Relaxed structures: MnAu2Ag

Films of MnAu2Ag with (100) faces were cut to different thicknesses. Each has the bulk's composition, and bare surfaces. The in-plane lattice was held at the bulk's, and all atoms relaxed.

MnAu2Ag (I-4m2), spin-polarized, relaxed in PBEsol (our DFT code):
{"group": "I-4m2", "cell": {"a": 3.986, "c": 8.16}, "sites": [["Ag", "2d", 0, 0.5, 0.75], ["Au", "2b", 0, 0, 0.5], ["Au", "2c", 0, 0.5, 0.25], ["Mn", "2a", 0, 0, 0]]}

MnAu2Ag (I-4m2), spin-polarized, relaxed in LDA (SIESTA):
{"group": "I-4m2", "cell": {"a": 3.946, "c": 8.127}, "sites": [["Ag", "2d", 0, 0.5, 0.75], ["Au", "2b", 0, 0, 0.5], ["Au", "2c", 0, 0.5, 0.25], ["Mn", "2a", 0, 0, 0]]}

The (100) surface of MnAu2Ag (I-4m2), 4.0 Å film, spin-polarized, relaxed in r2SCAN (our DFT code):
8
Lattice="8.3067 0 0 0 4.0335 0 0 0 14.9927" pbc="T T F"
Ag 2.034 0 6.252
Au 8.177 2.017 6.533
Mn 4.34 2.017 6.634
Au 6.215 0 6.665
Au 2.061 2.017 8.327
Mn 0.187 0 8.359
Au 4.024 0 8.459
Ag 6.188 2.017 8.741

The (100) surface of MnAu2Ag (I-4m2), 4.0 Å film, spin-polarized, relaxed in PBEsol (our DFT code):
8
Lattice="8.1593 0 0 0 3.9858 0 0 0 14.9927" pbc="T T F"
Ag 2.039 0 6.29
Au 8.044 1.993 6.502
Au 6.085 0 6.656
Mn 4.23 1.993 6.687
Mn 0.151 0 8.306
Au 2.006 1.993 8.337
Au 3.964 0 8.491
Ag 6.119 1.993 8.702

The (100) surface of MnAu2Ag (I-4m2), 4.0 Å film, spin-polarized, relaxed in LDA (SIESTA):
8
Lattice="8.1255 0 0 0 3.9468 0 0 0 14.9927" pbc="T T F"
Ag 2.075 0 6.287
Au 8.007 1.973 6.451
Au 6.025 0 6.646
Mn 4.207 1.973 6.773
Mn 0.145 0 8.22
Au 1.962 1.973 8.347
Au 3.944 0 8.541
Ag 6.138 1.973 8.706

The (100) surface of MnAu2Ag (I-4m2), 6.0 Å film, spin-polarized, relaxed in r2SCAN (our DFT code):
12
Lattice="8.3067 0 0 0 4.0335 0 0 0 16.9854" pbc="T T F"
Ag 2.032 0 6.459
Au 6.211 0 6.487
Mn 4.247 2.017 6.549
Au 8.273 2.017 6.554
Mn 0.018 0 8.493
Au 4.118 0 8.493
Au 2.104 2.017 8.493
Ag 6.228 2.017 8.493
Mn 4.247 2.017 10.436
Au 8.273 2.017 10.432
Ag 2.032 0 10.526
Au 6.211 0 10.498

The (100) surface of MnAu2Ag (I-4m2), 6.0 Å film, spin-polarized, relaxed in PBEsol (our DFT code):
12
Lattice="8.1593 0 0 0 3.9858 0 0 0 16.9854" pbc="T T F"
Ag 2.002 0 6.486
Au 6.107 0 6.516
Mn 4.159 1.993 6.607
Au 8.132 1.993 6.554
Mn 0.01 0 8.493
Au 4.049 0 8.493
Au 2.047 1.993 8.493
Ag 6.13 1.993 8.493
Mn 4.159 1.993 10.379
Au 8.132 1.993 10.432
Ag 2.002 0 10.5
Au 6.107 0 10.47

The (100) surface of MnAu2Ag (I-4m2), 6.0 Å film, spin-polarized, relaxed in LDA (SIESTA):
12
Lattice="8.1255 0 0 0 3.9468 0 0 0 16.9854" pbc="T T F"
Ag 2.001 0 6.492
Au 6.073 0 6.521
Mn 4.138 1.973 6.644
Au 8.1 1.973 6.56
Mn 0.016 0 8.493
Au 4.03 0 8.493
Au 2.03 1.973 8.493
Ag 6.114 1.973 8.493
Mn 4.138 1.973 10.342
Au 8.1 1.973 10.425
Ag 2.001 0 10.494
Au 6.073 0 10.464

The (100) surface of MnAu2Ag (I-4m2), 8.0 Å film, spin-polarized, relaxed in r2SCAN (our DFT code):
16
Lattice="8.3067 0 0 0 4.0335 0 0 0 18.9781" pbc="T T F"
Ag 2.051 0 6.401
Au 6.181 0 6.476
Mn 4.27 2.017 6.537
Au 8.239 2.017 6.517
Mn 0.001 0 8.438
Au 2.095 2.017 8.396
Au 4.161 0 8.484
Ag 6.228 2.017 8.569
Ag 2.075 0 10.409
Au 0.008 2.017 10.494
Mn 4.154 2.017 10.54
Au 6.248 0 10.582
Mn 0.117 0 12.442
Au 4.086 0 12.461
Au 2.028 2.017 12.502
Ag 6.205 2.017 12.577

The (100) surface of MnAu2Ag (I-4m2), 8.0 Å film, spin-polarized, relaxed in PBEsol (our DFT code):
16
Lattice="8.1593 0 0 0 3.9858 0 0 0 18.9781" pbc="T T F"
Ag 2.02 0 6.455
Au 6.086 0 6.529
Mn 4.186 1.993 6.617
Au 8.097 1.993 6.551
Mn 0.003 0 8.434
Au 2.048 1.993 8.426
Au 4.08 0 8.497
Ag 6.117 1.993 8.57
Ag 2.037 0 10.408
Au 0 1.993 10.481
Mn 4.083 1.993 10.544
Au 6.128 0 10.553
Mn 0.106 0 12.361
Au 4.018 0 12.427
Au 2.006 1.993 12.449
Ag 6.1 1.993 12.523

The (100) surface of MnAu2Ag (I-4m2), 8.0 Å film, spin-polarized, relaxed in LDA (SIESTA):
16
Lattice="8.1255 0 0 0 3.9468 0 0 0 18.9781" pbc="T T F"
Ag 2.032 0 6.477
Au 6.045 0 6.538
Au 8.072 1.973 6.57
Mn 4.157 1.973 6.665
Mn 0.003 0 8.43
Au 2.04 1.973 8.446
Au 4.063 0 8.524
Ag 6.091 1.973 8.568
Ag 2.028 0 10.41
Au 6.102 0 10.532
Au 0 1.973 10.455
Mn 4.066 1.973 10.548
Mn 0.094 0 12.313
Au 4.009 0 12.408
Au 1.983 1.973 12.44
Ag 6.095 1.973 12.501
